Relaxed structures: Sc3In3Ga2N8

In Sc3In3Ga2N8, one N atom in 24 (site 5 of 5) was replaced by C, P or S. All runs used one cell of 48 atoms, in which the atoms and the lattice relaxed.

C substituting for N (site 5 of 5) in Sc3In3Ga2N8 (C2/m), 1 in 24, spin-polarized, relaxed in r2SCAN:
{"group": "C2/m", "cell": {"a": 9.968, "b": 13.669, "c": 9.035, "beta": 116.3}, "sites": [["C", "2a", 0, 0, 0], ["Ga", "4i", 0.003, 0, 0.2477], ["Ga", "8j", 0.0002, 0.3295, 0.2512], ["In", "2b", 0, 0.5, 0], ["In", "4g", 0, 0.1668, 0], ["In", "4i", 0.2496, 0, 0.6272], ["In", "8j", 0.2494, 0.3331, 0.626], ["N", "2c", 0, 0, 0.5], ["N", "4g", 0, 0.3334, 0], ["N", "4h", 0, 0.3334, 0.5], ["N", "4i", 0.0024, 0.5, 0.7479], ["N", "4i", 0.233, 0, 0.8749], ["N", "4i", 0.242, 0, 0.3686], ["N", "8j", 0.0019, 0.1701, 0.7452], ["N", "8j", 0.2336, 0.3329, 0.8724], ["N", "8j", 0.2381, 0.334, 0.3647], ["Sc", "2d", 0, 0.5, 0.5], ["Sc", "4h", 0, 0.1663, 0.5], ["Sc", "4i", 0.2405, 0.5, 0.8689], ["Sc", "8j", 0.2495, 0.3333, 0.1231]]}

C substituting for N (site 5 of 5) in Sc3In3Ga2N8 (C2/m), 1 in 24, spin-polarized, relaxed in PBEsol:
{"group": "C2/m", "cell": {"a": 9.943, "b": 13.621, "c": 8.998, "beta": 116.24}, "sites": [["C", "2a", 0, 0, 0], ["Ga", "4i", 0.0022, 0, 0.2459], ["Ga", "8j", 0.0003, 0.3302, 0.2515], ["In", "2b", 0, 0.5, 0], ["In", "4g", 0, 0.1661, 0], ["In", "4i", 0.2494, 0, 0.627], ["In", "8j", 0.2497, 0.3332, 0.6265], ["N", "2c", 0, 0, 0.5], ["N", "4g", 0, 0.333, 0], ["N", "4h", 0, 0.3333, 0.5], ["N", "4i", 0.0026, 0.5, 0.7474], ["N", "4i", 0.2346, 0, 0.8757], ["N", "4i", 0.2429, 0, 0.3685], ["N", "8j", 0.0027, 0.1694, 0.745], ["N", "8j", 0.2332, 0.3329, 0.8731], ["N", "8j", 0.2384, 0.3339, 0.3646], ["Sc", "2d", 0, 0.5, 0.5], ["Sc", "4h", 0, 0.1661, 0.5], ["Sc", "4i", 0.2426, 0.5, 0.8707], ["Sc", "8j", 0.2492, 0.3331, 0.123]]}

C substituting for N (site 5 of 5) in Sc3In3Ga2N8 (C2/m), 1 in 24, spin-polarized, relaxed in r2SCAN+D3(BJ)-ATM:
{"group": "C2/m", "cell": {"a": 9.946, "b": 13.631, "c": 9.013, "beta": 116.29}, "sites": [["C", "2a", 0, 0, 0], ["Ga", "4i", 0.003, 0, 0.2478], ["Ga", "8j", 0.0001, 0.3297, 0.2511], ["In", "2b", 0, 0.5, 0], ["In", "4g", 0, 0.1668, 0], ["In", "4i", 0.2496, 0, 0.6272], ["In", "8j", 0.2494, 0.3331, 0.626], ["N", "2c", 0, 0, 0.5], ["N", "4g", 0, 0.3334, 0], ["N", "4h", 0, 0.3334, 0.5], ["N", "4i", 0.0023, 0.5, 0.7479], ["N", "4i", 0.2331, 0, 0.875], ["N", "4i", 0.242, 0, 0.3687], ["N", "8j", 0.0019, 0.17, 0.7453], ["N", "8j", 0.2337, 0.3329, 0.8724], ["N", "8j", 0.2381, 0.334, 0.3647], ["Sc", "2d", 0, 0.5, 0.5], ["Sc", "4h", 0, 0.1663, 0.5], ["Sc", "4i", 0.2409, 0.5, 0.8691], ["Sc", "8j", 0.2495, 0.3333, 0.1232]]}

P substituting for N (site 5 of 5) in Sc3In3Ga2N8 (C2/m), 1 in 24, relaxed in r2SCAN:
{"group": "C2/m", "cell": {"a": 10.102, "b": 13.758, "c": 9.051, "beta": 116.23}, "sites": [["Ga", "4i", 0.0012, 0, 0.2678], ["Ga", "8j", 0.0011, 0.3293, 0.2558], ["In", "2b", 0, 0.5, 0], ["In", "4g", 0, 0.1776, 0], ["In", "4i", 0.2468, 0.5, 0.3722], ["In", "8j", 0.2491, 0.1658, 0.3722], ["N", "2c", 0, 0, 0.5], ["N", "4g", 0, 0.3349, 0], ["N", "4h", 0, 0.3338, 0.5], ["N", "4i", 0.0024, 0.5, 0.2561], ["N", "4i", 0.2406, 0, 0.8733], ["N", "4i", 0.2442, 0, 0.3713], ["N", "8j", 0.0026, 0.1701, 0.7432], ["N", "8j", 0.2296, 0.3321, 0.8709], ["N", "8j", 0.2379, 0.3328, 0.3656], ["P", "2a", 0, 0, 0], ["Sc", "2d", 0, 0.5, 0.5], ["Sc", "4h", 0, 0.171, 0.5], ["Sc", "4i", 0.2267, 0.5, 0.8658], ["Sc", "8j", 0.2493, 0.1657, 0.8759]]}

P substituting for N (site 5 of 5) in Sc3In3Ga2N8 (C2/m), 1 in 24, relaxed in PBEsol:
{"group": "C2/m", "cell": {"a": 10.069, "b": 13.715, "c": 9.013, "beta": 116.11}, "sites": [["Ga", "4i", 0.0018, 0, 0.2683], ["Ga", "8j", 0.0015, 0.3299, 0.2559], ["In", "2b", 0, 0.5, 0], ["In", "4g", 0, 0.1778, 0], ["In", "4i", 0.2472, 0.5, 0.372], ["In", "8j", 0.2488, 0.1658, 0.3716], ["N", "2c", 0, 0, 0.5], ["N", "4g", 0, 0.3351, 0], ["N", "4h", 0, 0.3339, 0.5], ["N", "4i", 0.0025, 0.5, 0.2569], ["N", "4i", 0.2405, 0, 0.8747], ["N", "4i", 0.2446, 0, 0.3706], ["N", "8j", 0.0032, 0.1697, 0.7431], ["N", "8j", 0.2294, 0.3322, 0.8717], ["N", "8j", 0.2383, 0.3328, 0.3653], ["P", "2a", 0, 0, 0], ["Sc", "2d", 0, 0.5, 0.5], ["Sc", "4h", 0, 0.1712, 0.5], ["Sc", "4i", 0.2263, 0.5, 0.866], ["Sc", "8j", 0.249, 0.1656, 0.8761]]}

P substituting for N (site 5 of 5) in Sc3In3Ga2N8 (C2/m), 1 in 24, relaxed in r2SCAN+D3(BJ)-ATM:
{"group": "C2/m", "cell": {"a": 10.079, "b": 13.718, "c": 9.029, "beta": 116.22}, "sites": [["Ga", "4i", 0.001, 0, 0.2675], ["Ga", "8j", 0.0011, 0.3295, 0.2557], ["In", "2b", 0, 0.5, 0], ["In", "4g", 0, 0.1776, 0], ["In", "4i", 0.247, 0.5, 0.3723], ["In", "8j", 0.249, 0.1658, 0.3722], ["N", "2c", 0, 0, 0.5], ["N", "4g", 0, 0.335, 0], ["N", "4h", 0, 0.3338, 0.5], ["N", "4i", 0.0024, 0.5, 0.2562], ["N", "4i", 0.2405, 0, 0.8734], ["N", "4i", 0.2442, 0, 0.3712], ["N", "8j", 0.0026, 0.1701, 0.7433], ["N", "8j", 0.2297, 0.3321, 0.871], ["N", "8j", 0.238, 0.3328, 0.3656], ["P", "2a", 0, 0, 0], ["Sc", "2d", 0, 0.5, 0.5], ["Sc", "4h", 0, 0.171, 0.5], ["Sc", "4i", 0.2268, 0.5, 0.8658], ["Sc", "8j", 0.2492, 0.1657, 0.8759]]}

S substituting for N (site 5 of 5) in Sc3In3Ga2N8 (C2/m), 1 in 24, relaxed in r2SCAN:
{"group": "C2/m", "cell": {"a": 10.117, "b": 13.767, "c": 9.062, "beta": 116.27}, "sites": [["Ga", "4i", 0.0003, 0, 0.7282], ["Ga", "8j", 0.0007, 0.3297, 0.2552], ["In", "2b", 0, 0.5, 0], ["In", "4g", 0, 0.1799, 0], ["In", "4i", 0.2461, 0.5, 0.3724], ["In", "8j", 0.2485, 0.166, 0.3722], ["N", "2c", 0, 0, 0.5], ["N", "4g", 0, 0.3365, 0], ["N", "4h", 0, 0.3335, 0.5], ["N", "4i", 0.0009, 0.5, 0.2572], ["N", "4i", 0.2407, 0, 0.8746], ["N", "4i", 0.2449, 0, 0.3692], ["N", "8j", 0.0031, 0.1705, 0.7443], ["N", "8j", 0.2352, 0.3331, 0.8732], ["N", "8j", 0.2401, 0.3333, 0.3666], ["S", "2a", 0, 0, 0], ["Sc", "2d", 0, 0.5, 0.5], ["Sc", "4h", 0, 0.1718, 0.5], ["Sc", "4i", 0.2259, 0.5, 0.8639], ["Sc", "8j", 0.2489, 0.1649, 0.876]]}

S substituting for N (site 5 of 5) in Sc3In3Ga2N8 (C2/m), 1 in 24, relaxed in PBEsol:
{"group": "C2/m", "cell": {"a": 10.077, "b": 13.718, "c": 9.032, "beta": 116.21}, "sites": [["Ga", "4i", 0.0003, 0, 0.2718], ["Ga", "8j", 0.0011, 0.3304, 0.2552], ["In", "2b", 0, 0.5, 0], ["In", "4g", 0, 0.18, 0], ["In", "4i", 0.2466, 0.5, 0.3722], ["In", "8j", 0.2483, 0.166, 0.3717], ["N", "2c", 0, 0, 0.5], ["N", "4g", 0, 0.3369, 0], ["N", "4h", 0, 0.3336, 0.5], ["N", "4i", 0.001, 0.5, 0.258], ["N", "4i", 0.24, 0, 0.8757], ["N", "4i", 0.2443, 0, 0.368], ["N", "8j", 0.0037, 0.1693, 0.7438], ["N", "8j", 0.2351, 0.333, 0.874], ["N", "8j", 0.2403, 0.3333, 0.3661], ["S", "2a", 0, 0, 0], ["Sc", "2d", 0, 0.5, 0.5], ["Sc", "4h", 0, 0.1718, 0.5], ["Sc", "4i", 0.2259, 0.5, 0.8644], ["Sc", "8j", 0.2484, 0.1649, 0.8761]]}

S substituting for N (site 5 of 5) in Sc3In3Ga2N8 (C2/m), 1 in 24, relaxed in r2SCAN+D3(BJ)-ATM:
{"group": "C2/m", "cell": {"a": 10.091, "b": 13.727, "c": 9.042, "beta": 116.28}, "sites": [["Ga", "4i", 0.0003, 0, 0.7284], ["Ga", "8j", 0.0008, 0.33, 0.2552], ["In", "2b", 0, 0.5, 0], ["In", "4g", 0, 0.1799, 0], ["In", "4i", 0.2464, 0.5, 0.3725], ["In", "8j", 0.2485, 0.166, 0.3721], ["N", "2c", 0, 0, 0.5], ["N", "4g", 0, 0.3366, 0], ["N", "4h", 0, 0.3335, 0.5], ["N", "4i", 0.0011, 0.5, 0.2572], ["N", "4i", 0.2406, 0, 0.8747], ["N", "4i", 0.2447, 0, 0.369], ["N", "8j", 0.0031, 0.1701, 0.7443], ["N", "8j", 0.2352, 0.3331, 0.8733], ["N", "8j", 0.24, 0.3333, 0.3665], ["S", "2a", 0, 0, 0], ["Sc", "2d", 0, 0.5, 0.5], ["Sc", "4h", 0, 0.1717, 0.5], ["Sc", "4i", 0.226, 0.5, 0.864], ["Sc", "8j", 0.2488, 0.1649, 0.8759]]}
